Relaxed structures from a DFT study of Sn on Te's site in ZnTe (F-43m)

They can include metastable forms and reference structures, such as a clean host or a free molecule. Learned potentials proposed many of the starting structures, and made any amorphous part.

A periodic cell (SnTe26Zn27, charge -2), relaxed in r2SCAN+rVV10:
54
Lattice="9.1221 0 -9.1221 0 9.1221 -9.1221 9.1221 9.1221 0" pbc="T T T"
Zn 12.097 12.085 -18.179
Zn 15.208 15.221 -18.205
Zn 9.232 9.217 -18.136
Te 13.682 13.681 -16.759
Sn 10.652 10.691 -16.716
Te 16.728 16.728 -16.738
Zn 12.068 9.205 -15.305
Zn 9.174 12.076 -15.272
Zn 9.107 6.117 -15.185
Zn 6.105 9.11 -15.193
Zn 15.158 12.169 -15.2
Zn 12.162 15.163 -15.207
Te 10.658 7.605 -13.682
Te 7.581 10.648 -13.664
Te 13.667 10.605 -13.703
Te 10.606 13.676 -13.695
Te 16.724 13.658 -13.688
Te 13.673 16.704 -13.694
Zn 12.131 6.099 -12.16
Zn 9.116 9.115 -12.185
Zn 15.21 9.193 -12.161
Zn 6.08 12.159 -12.158
Zn 12.167 12.17 -12.213
Zn 9.171 15.218 -12.163
Zn 15.204 15.194 -12.167
Zn 9.118 3.05 -12.118
Zn 3.054 9.111 -12.138
Te 13.698 7.604 -10.654
Te 4.576 10.648 -10.657
Te 10.641 10.64 -10.654
Te 10.673 4.564 -10.641
Te 7.606 7.586 -10.642
Te 16.746 10.609 -10.622
Te 7.601 13.701 -10.648
Te 13.679 13.66 -10.648
Te 10.63 16.73 -10.639
Zn 6.125 3.051 -9.132
Zn 3.059 6.116 -9.139
Zn 9.123 6.052 -9.125
Zn 6.063 9.115 -9.133
Zn 12.175 9.127 -9.129
Zn 9.12 12.179 -9.125
Te 7.601 4.566 -7.576
Te 4.566 7.603 -7.591
Te 10.643 7.594 -7.604
Te 7.594 10.64 -7.606
Te 13.695 10.644 -7.598
Te 10.644 13.7 -7.602
Zn 3.046 3.057 -6.076
Zn 6.086 6.101 -6.113
Zn 9.118 9.125 -6.072
Te 4.567 4.579 -4.557
Te 7.596 7.602 -4.547
Te 10.647 10.642 -4.55

A periodic cell (SnTe26Zn27), relaxed in r2SCAN+rVV10:
54
Lattice="9.1221 0 -9.1221 0 9.1221 -9.1221 9.1221 9.1221 0" pbc="T T T"
Sn 10.669 10.501 -16.749
Te 13.704 13.715 -16.68
Te 16.721 16.687 -16.745
Zn 9.116 6.083 -15.198
Zn 12.111 9.134 -15.199
Zn 15.188 12.139 -15.175
Te 7.708 10.665 -13.788
Te 10.655 7.552 -13.661
Te 13.692 10.587 -13.678
Te 10.721 13.714 -13.66
Te 16.712 13.675 -13.683
Te 13.711 16.791 -13.655
Zn 6.083 6.09 -12.167
Zn 9.152 9.128 -12.191
Zn 6.084 12.132 -12.156
Zn 12.21 12.129 -12.163
Zn 18.209 12.139 -12.16
Zn 9.12 15.192 -12.162
Zn 3.022 9.142 -12.121
Te 10.58 4.606 -10.68
Te 7.557 7.674 -10.67
Te 16.723 10.585 -10.656
Te 10.633 16.683 -10.655
Te 13.694 7.574 -10.649
Te 10.655 10.632 -10.647
Te 7.606 13.639 -10.649
Te 13.696 13.678 -10.647
Te 4.446 10.691 -10.527
Zn 9.089 6.161 -9.167
Zn 15.215 12.125 -9.164
Zn 3.052 6.086 -9.124
Zn 0.034 9.131 -9.104
Zn 6.032 9.146 -9.091
Zn 12.174 9.111 -9.131
Zn 9.138 12.152 -9.109
Zn 6.093 15.191 -9.133
Zn 11.996 3.252 -8.984
Te 7.594 4.578 -7.67
Te 4.564 7.573 -7.578
Te 10.64 7.603 -7.606
Te 7.596 10.636 -7.594
Te 13.689 10.633 -7.615
Te 10.646 13.676 -7.6
Zn 9.221 3.246 -6.15
Zn 6.118 0.006 -6.116
Zn 6.085 6.067 -6.079
Zn 12.207 6.156 -6.06
Zn 9.119 9.12 -6.076
Zn 12.156 12.149 -6.091
Te 4.574 4.513 -4.563
Te 7.605 7.569 -4.564
Te 10.634 10.636 -4.556
Zn 3.065 6.067 -3.044
Zn 6.088 9.12 -3.046

A periodic cell (SnTe26Zn27, net moment 2 μB), relaxed in r2SCAN+rVV10:
54
Lattice="9.1221 0 -9.1221 0 9.1221 -9.1221 9.1221 9.1221 0" pbc="T T T"
Zn 15.211 15.207 -18.232
Te 16.732 16.738 -16.752
Sn 10.633 10.593 -16.739
Te 13.686 13.67 -16.713
Zn 9.127 6.115 -15.215
Zn 12.188 9.244 -15.168
Zn 9.12 12.176 -15.165
Zn 15.216 12.17 -15.188
Te 10.66 7.621 -13.694
Te 7.597 10.615 -13.679
Te 10.658 13.674 -13.676
Te 16.736 13.702 -13.692
Te 13.684 16.718 -13.686
Te 13.731 10.651 -13.636
Zn 6.083 6.085 -12.163
Zn 12.151 6.085 -12.17
Zn 9.136 9.111 -12.154
Zn 18.227 12.161 -12.172
Zn 9.135 15.205 -12.159
Zn 12.181 12.169 -12.148
Te 4.566 10.614 -10.652
Te 16.679 10.639 -10.69
Te 10.631 4.541 -10.644
Te 7.604 7.591 -10.638
Te 13.678 7.577 -10.641
Te 10.647 10.637 -10.643
Te 7.604 13.676 -10.641
Te 13.678 13.701 -10.629
Te 10.619 16.732 -10.643
Zn 9.112 0.109 -9.149
Zn 3.033 6.115 -9.119
Zn 9.126 6.08 -9.118
Zn 6.088 9.114 -9.107
Zn 12.169 9.123 -9.125
Zn 9.129 12.163 -9.118
Zn 15.201 12.162 -9.138
Te 7.607 4.538 -7.609
Te 4.549 7.624 -7.582
Te 10.643 7.596 -7.603
Te 7.602 10.64 -7.6
Te 13.684 10.638 -7.606
Te 10.643 13.687 -7.604
Zn 6.076 6.086 -6.091
Zn 12.164 6.085 -6.082
Zn 9.12 9.124 -6.081
Zn 15.205 9.109 -6.1
Zn 12.159 12.16 -6.089
Te 4.557 4.552 -4.567
Te 7.606 7.579 -4.569
Te 10.639 10.637 -4.564
Zn 6.084 3.062 -3.041
Zn 6.082 9.089 -3.042
Zn 12.145 9.107 -3.046
Zn 3.073 3.059 -0.019

A periodic cell (SnTe26Zn27, charge +2), relaxed in r2SCAN+rVV10:
54
Lattice="9.1221 0 -9.1221 0 9.1221 -9.1221 9.1221 9.1221 0" pbc="T T T"
Sn 10.804 10.309 -16.845
Te 16.748 16.76 -16.751
Te 13.71 13.667 -16.673
Zn 12.321 9.213 -15.04
Te 10.656 7.633 -13.706
Te 7.573 10.576 -13.677
Te 10.71 13.659 -13.669
Te 16.741 13.725 -13.701
Te 13.684 16.72 -13.7
Te 13.8 10.672 -13.574
Zn 15.2 15.214 -12.176
Zn 9.15 9.117 -12.133
Zn 12.191 12.138 -12.1
Te 10.591 4.547 -10.676
Te 7.597 7.594 -10.655
Te 16.658 10.663 -10.721
Te 10.616 16.714 -10.659
Te 13.667 7.57 -10.628
Te 4.526 10.556 -10.633
Te 10.641 10.635 -10.631
Te 7.595 13.649 -10.641
Te 13.674 13.723 -10.638
Zn 18.16 9.207 -9.257
Zn 15.14 12.135 -9.158
Zn 9.131 6.114 -9.129
Zn 6.113 9.099 -9.091
Zn 12.153 9.117 -9.127
Zn 9.128 12.16 -9.114
Zn 12.136 15.218 -9.119
Te 7.573 4.543 -7.675
Te 4.535 7.614 -7.589
Te 10.637 7.595 -7.611
Te 7.61 10.63 -7.606
Te 13.652 10.639 -7.619
Te 10.63 13.689 -7.613
Zn 0.015 6.111 -6.11
Zn 6.067 6.066 -6.067
Zn 12.156 6.115 -6.102
Zn 9.118 9.113 -6.097
Zn 15.16 9.117 -6.137
Zn 6.148 12.146 -6.061
Zn 12.135 12.163 -6.108
Zn 8.857 3.312 -5.82
Te 4.539 4.528 -4.575
Te 7.614 7.559 -4.586
Te 10.629 10.631 -4.594
Zn 3.061 6.092 -3.068
Zn 12.112 9.095 -3.098
Zn 9.104 12.144 -3.107
Zn 6.059 3.06 -3.036
Zn 9.101 6.052 -3.048
Zn 6.108 9.02 -3.026
Zn 3.243 3.265 -0.203
Zn 6.113 6.094 -0.02

A periodic cell (SnTe26Zn27, charge +1, net moment 1 μB), relaxed in r2SCAN+rVV10:
54
Lattice="9.1221 0 -9.1221 0 9.1221 -9.1221 9.1221 9.1221 0" pbc="T T T"
Sn 10.679 10.5 -16.776
Te 16.728 16.716 -16.756
Te 13.706 13.693 -16.682
Zn 12.198 9.207 -15.129
Te 10.656 7.593 -13.689
Te 7.638 10.604 -13.729
Te 10.709 13.684 -13.667
Te 16.726 13.704 -13.693
Te 13.691 16.75 -13.677
Te 13.739 10.638 -13.634
Zn 6.08 6.091 -12.171
Zn 9.156 9.111 -12.155
Zn 9.114 15.193 -12.16
Zn 12.199 12.141 -12.132
Te 10.594 4.564 -10.673
Te 7.58 7.625 -10.655
Te 16.675 10.621 -10.701
Te 13.677 7.565 -10.642
Te 4.507 10.621 -10.601
Te 10.651 10.633 -10.641
Te 7.608 13.643 -10.647
Te 13.681 13.705 -10.638
Te 10.617 16.713 -10.647
Zn 12.197 3.21 -9.154
Zn 18.202 9.192 -9.176
Zn 15.178 12.133 -9.163
Zn 3.028 6.098 -9.119
Zn 9.116 6.127 -9.144
Zn 6.077 9.124 -9.091
Zn 12.168 9.114 -9.131
Zn 9.137 12.152 -9.11
Zn 6.099 15.196 -9.14
Te 7.593 4.547 -7.664
Te 4.542 7.608 -7.584
Te 10.638 7.602 -7.61
Te 7.603 10.636 -7.599
Te 13.676 10.632 -7.618
Te 10.643 13.678 -7.604
Zn 0.005 6.097 -6.099
Zn 6.072 6.077 -6.079
Zn 12.176 6.132 -6.086
Zn 9.12 9.122 -6.084
Zn 15.199 9.107 -6.13
Zn 12.152 12.149 -6.096
Zn 6.104 12.151 -6.061
Zn 9.047 3.227 -5.982
Te 4.56 4.524 -4.574
Te 7.611 7.564 -4.579
Te 10.63 10.635 -4.57
Zn 3.055 6.076 -3.057
Zn 9.088 12.146 -3.07
Zn 6.08 3.046 -3.042
Zn 6.082 9.062 -3.048
Zn 12.124 9.115 -3.046

A periodic cell (SnTe26Zn27, charge +1, net moment 3 μB), relaxed in r2SCAN+rVV10:
54
Lattice="9.1221 0 -9.1221 0 9.1221 -9.1221 9.1221 9.1221 0" pbc="T T T"
Sn 10.646 10.688 -16.722
Te 13.693 13.686 -16.717
Te 16.724 16.721 -16.707
Te 10.617 7.599 -13.687
Te 7.587 10.62 -13.676
Te 13.686 10.656 -13.684
Te 10.655 13.685 -13.676
Te 16.72 13.684 -13.686
Te 13.68 16.717 -13.69
Zn 6.082 6.092 -12.167
Zn 12.162 12.163 -12.151
Zn 9.123 9.131 -12.143
Te 10.627 4.564 -10.661
Te 4.573 10.623 -10.663
Te 16.721 10.653 -10.651
Te 7.601 7.595 -10.646
Te 13.681 7.598 -10.648
Te 10.646 10.635 -10.641
Te 7.611 13.677 -10.638
Te 13.685 13.684 -10.65
Te 10.663 16.723 -10.646
Zn 9.124 6.095 -9.124
Zn 6.101 9.131 -9.125
Zn 12.159 9.119 -9.124
Zn 9.128 12.155 -9.12
Zn 15.187 12.159 -9.127
Zn 12.157 15.188 -9.121
Te 7.587 4.562 -7.622
Te 4.561 7.598 -7.628
Te 10.64 7.595 -7.608
Te 7.606 10.635 -7.604
Te 13.676 10.634 -7.613
Te 10.643 13.67 -7.607
Zn 6.074 6.092 -6.069
Zn 12.159 6.095 -6.088
Zn 9.124 9.12 -6.09
Zn 15.182 9.13 -6.088
Zn 6.096 12.163 -6.087
Zn 12.158 12.153 -6.092
Zn 9.128 15.188 -6.091
Zn 9.056 3.105 -6.02
Zn 3.096 9.076 -6.027
Te 4.551 4.553 -4.575
Te 7.602 7.598 -4.567
Te 10.637 10.635 -4.575
Zn 3.055 6.093 -3.055
Zn 12.16 9.131 -3.068
Zn 9.123 12.16 -3.063
Zn 6.084 3.08 -3.044
Zn 9.111 6.095 -3.035
Zn 6.082 9.116 -3.045
Zn 3.1 3.102 -0.067
Zn 9.068 9.079 -0.057
Zn 6.091 6.095 -0.019

A periodic cell (SnTe26Zn27, charge +2), relaxed in r2SCAN+rVV10:
54
Lattice="9.1221 0 -9.1221 0 9.1221 -9.1221 9.1221 9.1221 0" pbc="T T T"
Te 16.746 16.755 -16.751
Sn 10.655 10.382 -16.746
Te 13.716 13.671 -16.664
Zn 12.292 9.257 -15.057
Te 10.665 7.633 -13.703
Te 7.598 10.566 -13.685
Te 10.71 13.668 -13.652
Te 16.747 13.735 -13.694
Te 13.691 16.716 -13.684
Te 13.789 10.686 -13.579
Zn 6.087 6.093 -12.158
Zn 9.159 9.106 -12.121
Zn 12.195 12.15 -12.082
Zn 9.107 15.194 -12.148
Te 10.591 4.534 -10.667
Te 16.633 10.667 -10.736
Te 7.606 7.591 -10.636
Te 13.665 7.562 -10.627
Te 4.555 10.564 -10.647
Te 10.647 10.633 -10.623
Te 7.604 13.65 -10.64
Te 13.675 13.734 -10.618
Te 10.618 16.74 -10.636
Zn 18.134 9.231 -9.259
Zn 3.015 6.115 -9.102
Zn 9.135 6.102 -9.114
Zn 6.117 9.107 -9.084
Zn 12.155 9.11 -9.12
Zn 15.142 12.139 -9.146
Zn 9.136 12.16 -9.108
Zn 6.11 15.206 -9.14
Te 7.583 4.533 -7.655
Te 4.532 7.638 -7.579
Te 10.642 7.589 -7.602
Te 7.618 10.633 -7.599
Te 13.659 10.631 -7.613
Te 10.636 13.692 -7.607
Zn 0.023 6.117 -6.106
Zn 6.056 6.079 -6.063
Zn 12.161 6.113 -6.086
Zn 9.122 9.112 -6.09
Zn 15.164 9.107 -6.128
Zn 6.159 12.154 -6.053
Zn 12.137 12.156 -6.107
Zn 8.916 3.27 -5.846
Te 4.545 4.523 -4.577
Te 7.616 7.56 -4.582
Te 10.632 10.629 -4.587
Zn 3.061 6.079 -3.064
Zn 12.12 9.101 -3.088
Zn 9.099 12.141 -3.106
Zn 6.078 3.06 -3.044
Zn 6.083 9.016 -3.041
Zn 3.269 3.267 -0.208

A periodic cell (SnTe26Zn27, charge +2), relaxed in r2SCAN+rVV10:
54
Lattice="9.1221 0 -9.1221 0 9.1221 -9.1221 9.1221 9.1221 0" pbc="T T T"
Te 16.702 16.654 -16.759
Te 13.715 13.622 -16.646
Sn 10.39 10.23 -16.366
Zn 12.36 9.221 -14.998
Te 7.696 10.533 -13.775
Te 10.674 7.589 -13.713
Te 16.756 13.707 -13.678
Te 13.702 16.71 -13.671
Te 10.739 13.687 -13.618
Te 13.843 10.666 -13.529
Zn 6.108 6.088 -12.152
Zn 6.164 12.173 -12.224
Zn 9.199 9.086 -12.124
Zn 12.222 12.143 -12.079
Zn 9.156 15.229 -12.101
Te 10.601 4.548 -10.693
Te 4.642 10.585 -10.714
Te 16.694 10.652 -10.68
Te 7.654 13.629 -10.654
Te 13.698 7.533 -10.63
Te 7.62 7.603 -10.639
Te 10.683 10.614 -10.627
Te 13.699 13.733 -10.608
Te 10.652 16.775 -10.588
Zn 18.132 9.184 -9.154
Zn 3.053 6.123 -9.088
Zn 9.164 6.128 -9.123
Zn 6.152 9.147 -9.089
Zn 12.2 9.093 -9.123
Zn 15.173 12.142 -9.139
Zn 9.186 12.152 -9.108
Zn 6.08 15.106 -9.148
Te 7.599 4.569 -7.665
Te 10.679 7.586 -7.6
Te 4.566 7.674 -7.582
Te 7.666 10.636 -7.59
Te 13.695 10.62 -7.615
Te 10.679 13.682 -7.603
Zn 6.089 6.122 -6.073
Zn 12.183 6.104 -6.08
Zn 9.166 9.11 -6.08
Zn 15.179 9.063 -6.142
Zn 12.185 12.152 -6.104
Zn 9.14 15.189 -6.112
Zn 6.181 12.12 -6.039
Zn 8.949 3.346 -5.858
Te 4.607 4.527 -4.6
Te 7.666 7.565 -4.564
Te 10.669 10.635 -4.585
Zn 3.096 6.047 -3.064
Zn 12.142 9.11 -3.072
Zn 9.117 12.118 -3.101
Zn 6.154 9.002 -2.988
Zn 3.4 3.354 -0.353

A periodic cell (SnTe26Zn27, charge +1, net moment 1 μB), relaxed in r2SCAN+rVV10 with forces of up to 0.12 eV/Å left:
54
Lattice="9.1221 0 -9.1221 0 9.1221 -9.1221 9.1221 9.1221 0" pbc="T T T"
Sn 10.751 10.471 -16.864
Te 16.732 16.717 -16.773
Te 13.725 13.696 -16.707
Zn 12.198 9.202 -15.123
Te 10.652 7.588 -13.702
Te 7.627 10.578 -13.728
Te 13.747 10.639 -13.654
Te 10.726 13.671 -13.691
Te 16.735 13.7 -13.711
Te 13.699 16.737 -13.687
Zn 6.095 6.086 -12.182
Zn 9.162 9.103 -12.155
Zn 12.21 12.131 -12.14
Te 10.613 4.561 -10.7
Te 7.588 7.616 -10.659
Te 13.688 7.562 -10.671
Te 10.656 10.628 -10.652
Te 16.681 10.627 -10.727
Te 7.615 13.646 -10.676
Te 13.688 13.707 -10.653
Te 10.624 16.716 -10.669
Te 4.523 10.627 -10.628
Zn 12.206 3.2 -9.159
Zn 9.139 6.115 -9.165
Zn 12.176 9.099 -9.153
Zn 18.197 9.192 -9.194
Zn 15.176 12.122 -9.183
Zn 3.035 6.104 -9.139
Zn 6.085 9.13 -9.113
Zn 9.138 12.158 -9.133
Te 7.603 4.536 -7.691
Te 4.548 7.614 -7.603
Te 10.65 7.59 -7.626
Te 7.615 10.634 -7.62
Te 13.677 10.624 -7.637
Te 10.647 13.682 -7.63
Zn 6.079 6.072 -6.105
Zn 12.195 6.123 -6.109
Zn 9.133 9.117 -6.108
Zn 15.19 9.097 -6.147
Zn 6.116 12.152 -6.083
Zn 12.154 12.151 -6.125
Zn 9.131 15.217 -6.12
Zn 8.985 3.249 -5.933
Te 4.567 4.521 -4.6
Te 7.622 7.561 -4.606
Te 10.644 10.633 -4.595
Zn 6.084 3.044 -3.066
Zn 3.066 6.071 -3.084
Zn 9.128 6.069 -3.065
Zn 6.095 9.061 -3.076
Zn 12.138 9.117 -3.067
Zn 9.107 12.144 -3.094
Zn 6.11 6.075 -0.044

A periodic cell (SnTe26Zn27, charge +1, net moment 1 μB), relaxed in r2SCAN+rVV10:
54
Lattice="9.1221 0 -9.1221 0 9.1221 -9.1221 9.1221 9.1221 0" pbc="T T T"
Te 16.76 16.73 -16.753
Te 13.732 13.669 -16.651
Sn 10.48 10.447 -16.578
Zn 12.248 9.22 -15.15
Te 10.692 7.606 -13.693
Te 7.679 10.625 -13.738
Te 16.764 13.705 -13.688
Te 13.732 16.736 -13.686
Te 13.754 10.65 -13.623
Te 10.703 13.711 -13.649
Zn 6.112 6.089 -12.159
Zn 9.181 9.125 -12.16
Zn 6.133 12.177 -12.188
Zn 12.207 12.17 -12.134
Zn 9.132 15.216 -12.148
Te 10.597 4.534 -10.653
Te 7.638 7.61 -10.656
Te 4.604 10.579 -10.658
Te 16.673 10.635 -10.701
Te 10.648 16.732 -10.652
Te 13.69 7.562 -10.628
Te 10.679 10.641 -10.641
Te 7.629 13.66 -10.64
Te 13.701 13.716 -10.635
Zn 18.222 9.202 -9.214
Zn 3.053 6.119 -9.118
Zn 9.136 6.116 -9.102
Zn 6.148 9.106 -9.084
Zn 12.19 9.126 -9.123
Zn 9.171 12.168 -9.118
Zn 15.202 12.162 -9.145
Zn 6.116 15.196 -9.12
Te 7.592 4.578 -7.635
Te 4.576 7.625 -7.593
Te 10.673 7.601 -7.602
Te 7.652 10.639 -7.599
Te 13.704 10.641 -7.612
Te 10.671 13.694 -7.608
Zn 3.058 3.043 -6.101
Zn 9.136 3.21 -6.051
Zn 0.033 6.104 -6.095
Zn 6.073 6.098 -6.069
Zn 12.184 6.124 -6.065
Zn 9.144 9.111 -6.078
Zn 15.23 9.124 -6.118
Zn 6.159 12.127 -6.041
Te 4.577 4.535 -4.564
Te 7.622 7.577 -4.57
Te 10.664 10.634 -4.582
Zn 12.153 9.104 -3.074
Zn 9.11 12.116 -3.079
Zn 3.064 6.068 -3.039
Zn 6.085 9.061 -3.042
Zn 3.329 3.299 -0.241

A periodic cell (SnTe63Zn64, charge -2), relaxed in r2SCAN+rVV10:
128
Lattice="-12.1628 0 12.1628 0 12.1628 12.1628 -12.1628 12.1628 0" pbc="T T T"
Zn -6.068 3.035 3.035
Zn -9.128 6.093 3.035
Zn -12.174 9.155 3.049
Zn -15.17 12.152 3.046
Te -4.561 4.561 4.561
Te -7.602 7.602 4.559
Te -10.629 10.626 4.572
Te -13.706 13.691 4.583
Zn -12.169 12.154 6.048
Zn -9.127 3.035 6.095
Zn -12.173 6.081 6.091
Zn -6.087 6.081 6.075
Zn -9.148 9.123 6.079
Zn -15.206 15.187 6.084
Te -7.601 4.561 7.601
Te -10.648 7.599 7.604
Te -4.56 7.602 7.602
Te -13.685 10.635 7.603
Te -7.602 10.641 7.597
Te -16.723 13.674 7.603
Te -10.642 13.679 7.588
Te -13.681 16.722 7.603
Zn -15.201 6.077 9.122
Zn -9.146 6.082 9.123
Zn -12.173 9.114 9.121
Zn -6.086 9.131 9.126
Zn -15.206 12.152 9.118
Zn -9.127 12.167 9.109
Zn -18.243 15.186 9.12
Zn -12.155 15.197 9.109
Zn -15.198 18.242 9.127
Zn -12.168 3.04 9.167
Zn -21.277 12.152 9.157
Te -10.62 4.568 10.631
Te -13.68 7.591 10.645
Te -7.6 7.6 10.642
Te -16.722 10.635 10.64
Te -10.641 10.637 10.642
Te -4.558 10.642 10.643
Te -19.745 13.693 10.623
Te -13.684 13.681 10.641
Te -7.6 13.678 10.641
Te -16.721 16.722 10.643
Te -10.643 16.721 10.64
Te -13.681 19.763 10.644
Zn -15.16 3.042 12.156
Zn -12.164 6.038 12.161
Zn -18.234 6.082 12.152
Zn -15.204 9.115 12.152
Zn -9.128 9.109 12.168
Zn -21.276 9.155 12.15
Zn -18.276 12.155 12.155
Zn -12.166 12.158 12.158
Zn -6.067 12.169 12.169
Zn -21.36 15.117 12.234
Zn -15.215 15.197 12.169
Zn -9.118 15.206 12.158
Zn -18.244 18.245 12.184
Zn -12.155 18.257 12.17
Zn -15.203 21.287 12.184
Zn -24.233 12.236 12.254
Te -13.695 4.568 13.704
Te -16.721 7.599 13.677
Te -10.642 7.585 13.684
Te -19.751 10.626 13.695
Te -13.683 10.636 13.683
Te -7.601 10.637 13.683
Sn -22.805 13.695 13.684
Te -16.736 13.679 13.684
Te -10.643 13.68 13.682
Te -4.547 13.68 13.684
Te -19.754 16.731 13.658
Te -13.684 16.721 13.682
Te -7.598 16.723 13.684
Te -16.724 19.761 13.689
Te -10.642 19.776 13.683
Te -13.696 22.788 13.668
Zn -21.375 12.233 15.111
Zn -24.261 15.111 15.127
Zn -15.202 6.082 15.179
Zn -18.245 9.123 15.178
Zn -12.156 9.109 15.198
Zn -15.214 12.168 15.197
Zn -9.119 12.158 15.206
Zn -18.293 15.202 15.204
Zn -12.167 15.206 15.207
Zn -21.286 18.195 15.202
Zn -15.211 18.242 15.212
Zn -18.246 21.275 15.212
Te -13.683 7.599 16.724
Te -16.725 10.641 16.722
Te -10.642 10.637 16.724
Te -19.761 13.652 16.725
Te -13.683 13.678 16.725
Te -7.599 13.68 16.726
Te -22.831 16.728 16.73
Te -16.728 16.71 16.718
Te -10.641 16.722 16.727
Te -19.769 19.75 16.719
Te -13.686 19.756 16.728
Te -16.725 22.797 16.726
Zn -15.198 9.131 18.239
Zn -18.246 12.191 18.24
Zn -21.284 15.202 18.193
Zn -15.209 15.209 18.247
Zn -24.302 18.244 18.241
Zn -18.247 18.233 18.239
Zn -21.276 21.276 18.242
Zn -15.206 21.28 18.247
Zn -18.24 24.314 18.248
Zn -12.154 12.169 18.258
Te -13.682 10.642 19.766
Te -16.723 13.683 19.764
Te -10.64 13.679 19.78
Te -19.769 16.711 19.758
Te -13.681 16.713 19.769
Te -22.8 19.76 19.762
Te -16.724 19.752 19.763
Te -19.762 22.797 19.763
Zn -15.199 12.193 21.288
Zn -18.241 15.209 21.278
Zn -21.276 18.242 21.275
Zn -24.303 21.286 21.284
Zn -18.24 21.279 21.281
Te -13.685 13.653 22.803
Te -16.72 16.715 22.805
Te -19.76 19.757 22.801
Te -22.82 22.788 22.792

A periodic cell (SnTe63Zn64, net moment 2 μB), relaxed in r2SCAN+rVV10:
128
Lattice="-12.1628 0 12.1628 0 12.1628 12.1628 -12.1628 12.1628 0" pbc="T T T"
Zn -6.089 6.091 -0.001
Zn -9.124 6.088 3.039
Zn -3.042 6.077 3.035
Zn -12.16 9.154 3.032
Zn -12.173 15.215 3.078
Te -4.563 4.556 4.559
Te -7.602 7.603 4.561
Te -10.617 10.652 4.551
Te -13.682 13.652 4.561
Zn -3.039 3.042 6.077
Zn -12.164 6.092 6.073
Zn -6.086 6.083 6.078
Zn -15.202 9.124 6.081
Zn -9.126 9.126 6.08
Zn -3.042 9.114 6.076
Zn -12.142 12.145 6.082
Zn -6.052 12.147 6.113
Zn -9.105 15.2 6.099
Zn -12.163 18.246 6.087
Te -7.604 4.556 7.601
Te -10.648 7.6 7.603
Te -4.563 7.597 7.6
Te -13.68 10.642 7.601
Te -7.6 10.636 7.604
Te -16.723 13.674 7.602
Te -10.644 13.681 7.605
Te -13.682 16.717 7.603
Zn -6.087 3.041 9.123
Zn -9.129 6.079 9.119
Zn -3.042 6.084 9.122
Zn -18.245 9.124 9.124
Zn -12.165 9.123 9.125
Zn -6.088 9.114 9.122
Zn -0.004 9.122 9.116
Zn -3.075 12.143 9.089
Zn -15.2 12.159 9.127
Zn -9.119 12.166 9.12
Zn -12.158 15.204 9.127
Zn -9.12 18.253 9.132
Te -10.657 4.547 10.637
Te -13.685 7.596 10.642
Te -7.608 7.59 10.646
Te -16.726 10.642 10.647
Te -10.641 10.643 10.641
Te -4.569 10.632 10.637
Te -19.767 13.653 10.643
Te -13.681 13.681 10.645
Te -7.599 13.683 10.64
Te -16.724 16.717 10.644
Te -10.642 16.726 10.646
Te -13.685 19.763 10.641
Zn -12.191 0.117 12.116
Zn -9.098 3.056 12.138
Zn -3.051 15.197 12.147
Zn -12.165 6.08 12.164
Zn -15.202 9.123 12.161
Zn -9.123 9.124 12.164
Zn -3.043 9.125 12.16
Zn -21.293 9.152 12.168
Zn -18.249 12.145 12.188
Zn -12.161 12.164 12.165
Zn -6.08 12.165 12.158
Zn -15.199 15.205 12.168
Zn -9.121 15.205 12.16
Zn -18.242 18.245 12.164
Zn -12.16 18.255 12.166
Te -13.672 22.817 13.648
Te -13.681 4.541 13.676
Te -16.722 7.6 13.679
Te -10.643 7.596 13.683
Te -13.685 10.642 13.686
Te -7.6 10.643 13.681
Te -19.786 10.659 13.716
Sn -22.808 13.612 13.68
Te -16.722 13.681 13.681
Te -10.642 13.683 13.684
Te -4.565 13.682 13.684
Te -19.761 16.713 13.695
Te -13.68 16.726 13.684
Te -7.605 16.724 13.682
Te -16.725 19.761 13.69
Te -10.641 19.77 13.685
Zn -9.121 6.088 15.206
Zn -18.249 9.128 15.2
Zn -12.163 9.124 15.204
Zn -6.084 9.125 15.204
Zn -3.039 12.145 15.178
Zn -15.206 12.166 15.207
Zn -9.124 12.162 15.202
Zn -18.23 15.199 15.219
Zn -12.166 15.205 15.205
Zn -6.085 15.204 15.199
Zn -15.194 18.252 15.207
Zn -21.256 12.288 15.252
Te -13.68 7.59 16.718
Te -16.723 10.636 16.726
Te -10.645 10.643 16.726
Te -13.686 13.683 16.727
Te -7.605 13.681 16.721
Te -22.79 16.717 16.735
Te -16.716 16.731 16.724
Te -10.644 16.724 16.722
Te -19.761 19.761 16.727
Te -13.676 19.779 16.717
Te -16.722 22.804 16.723
Te -19.696 13.692 16.795
Zn -9.122 9.124 18.242
Zn -12.169 12.165 18.245
Zn -6.087 12.161 18.238
Zn -15.205 15.206 18.245
Zn -9.127 15.204 18.241
Zn -18.24 18.247 18.249
Te -13.69 10.632 19.757
Te -16.724 13.686 19.764
Te -10.642 13.681 19.761
Te -19.763 16.731 19.776
Te -13.682 16.73 19.755
Te -22.799 19.761 19.764
Te -16.722 19.766 19.767
Te -19.765 22.804 19.765
Zn -9.147 12.144 21.284
Zn -18.242 15.206 21.285
Zn -12.183 15.195 21.271
Zn -15.206 18.243 21.283
Te -13.755 13.685 22.733
Te -16.732 16.73 22.808
Te -19.771 19.778 22.814
Te -22.836 22.809 22.808
